Relaxed structures: ScPt2Sn

In ScPt2Sn, every Sn atom was replaced by Al, Ga or In. Each began in the structure of ScPt2Sn, and the atoms and the lattice relaxed within its symmetry.

ScPt2Sn (P63/mmc), relaxed in r2SCAN+D3(BJ)-ATM (our DFT code):
{"group": "P6_3/mmc", "cell": {"a": 4.434, "c": 8.681}, "sites": [["Pt", "4f", "1/3", "2/3", 0.5907], ["Sc", "2c", "1/3", "2/3", 0.25], ["Sn", "2a", 0, 0, 0]]}

ScPt2Sn (P63/mmc), relaxed in TM (VASP):
{"group": "P6_3/mmc", "cell": {"a": 4.45, "c": 8.599}, "sites": [["Pt", "4f", "1/3", "2/3", 0.5892], ["Sc", "2c", "1/3", "2/3", 0.25], ["Sn", "2a", 0, 0, 0]]}

ScPt2Al (P63/mmc), relaxed in PBEsol (our DFT code):
{"group": "P6_3/mmc", "cell": {"a": 4.226, "c": 8.645}, "sites": [["Al", "2a", 0, 0, 0], ["Pt", "4f", "1/3", "2/3", 0.5893], ["Sc", "2c", "1/3", "2/3", 0.25]]}

ScPt2Al (P63/mmc), relaxed in r2SCAN+D3(BJ)-ATM (our DFT code):
{"group": "P6_3/mmc", "cell": {"a": 4.221, "c": 8.72}, "sites": [["Al", "2a", 0, 0, 0], ["Pt", "4f", "1/3", "2/3", 0.5896], ["Sc", "2c", "1/3", "2/3", 0.25]]}

ScPt2Al (P63/mmc), relaxed in TM (VASP):
{"group": "P6_3/mmc", "cell": {"a": 4.236, "c": 8.646}, "sites": [["Al", "2a", 0, 0, 0], ["Pt", "4f", "1/3", "2/3", 0.5882], ["Sc", "2c", "1/3", "2/3", 0.25]]}

ScPt2Ga (P63/mmc), relaxed in PBEsol (our DFT code):
{"group": "P6_3/mmc", "cell": {"a": 4.251, "c": 8.577}, "sites": [["Ga", "2a", 0, 0, 0], ["Pt", "4f", "1/3", "2/3", 0.5891], ["Sc", "2c", "1/3", "2/3", 0.25]]}

ScPt2Ga (P63/mmc), relaxed in r2SCAN+D3(BJ)-ATM (our DFT code):
{"group": "P6_3/mmc", "cell": {"a": 4.252, "c": 8.643}, "sites": [["Ga", "2a", 0, 0, 0], ["Pt", "4f", "1/3", "2/3", 0.5893], ["Sc", "2c", "1/3", "2/3", 0.25]]}

ScPt2Ga (P63/mmc), relaxed in TM (VASP):
{"group": "P6_3/mmc", "cell": {"a": 4.262, "c": 8.577}, "sites": [["Ga", "2a", 0, 0, 0], ["Pt", "4f", "1/3", "2/3", 0.588], ["Sc", "2c", "1/3", "2/3", 0.25]]}

ScPt2In (P63/mmc), relaxed in PBEsol (our DFT code):
{"group": "P6_3/mmc", "cell": {"a": 4.467, "c": 8.491}, "sites": [["In", "2a", 0, 0, 0], ["Pt", "4f", "1/3", "2/3", 0.5909], ["Sc", "2c", "1/3", "2/3", 0.25]]}

ScPt2In (P63/mmc), relaxed in r2SCAN+D3(BJ)-ATM (our DFT code):
{"group": "P6_3/mmc", "cell": {"a": 4.469, "c": 8.565}, "sites": [["In", "2a", 0, 0, 0], ["Pt", "4f", "1/3", "2/3", 0.5916], ["Sc", "2c", "1/3", "2/3", 0.25]]}

ScPt2In (P63/mmc), relaxed in TM (VASP):
{"group": "P6_3/mmc", "cell": {"a": 4.483, "c": 8.491}, "sites": [["In", "2a", 0, 0, 0], ["Pt", "4f", "1/3", "2/3", 0.5899], ["Sc", "2c", "1/3", "2/3", 0.25]]}

ScPt2Al (P63/mmc), held on the lattice of ScPt2Sn, relaxed in r2SCAN (our DFT code):
{"group": "P6_3/mmc", "cell": {"a": 4.446, "c": 8.713}, "sites": [["Al", "2a", 0, 0, 0], ["Pt", "4f", "1/3", "2/3", 0.5845], ["Sc", "2c", "1/3", "2/3", 0.25]]}

ScPt2Al (P63/mmc), held on the lattice of ScPt2Sn, relaxed in PBEsol (our DFT code):
{"group": "P6_3/mmc", "cell": {"a": 4.435, "c": 8.606}, "sites": [["Al", "2a", 0, 0, 0], ["Pt", "4f", "1/3", "2/3", 0.5846], ["Sc", "2c", "1/3", "2/3", 0.25]]}

ScPt2Al (P63/mmc), held on the lattice of ScPt2Sn, relaxed in r2SCAN+D3(BJ)-ATM (our DFT code):
{"group": "P6_3/mmc", "cell": {"a": 4.434, "c": 8.681}, "sites": [["Al", "2a", 0, 0, 0], ["Pt", "4f", "1/3", "2/3", 0.5847], ["Sc", "2c", "1/3", "2/3", 0.25]]}

ScPt2Al (P63/mmc), held on the lattice of ScPt2Sn, relaxed in TM (VASP):
{"group": "P6_3/mmc", "cell": {"a": 4.45, "c": 8.598}, "sites": [["Al", "2a", 0, 0, 0], ["Pt", "4f", "1/3", "2/3", 0.5833], ["Sc", "2c", "1/3", "2/3", 0.25]]}
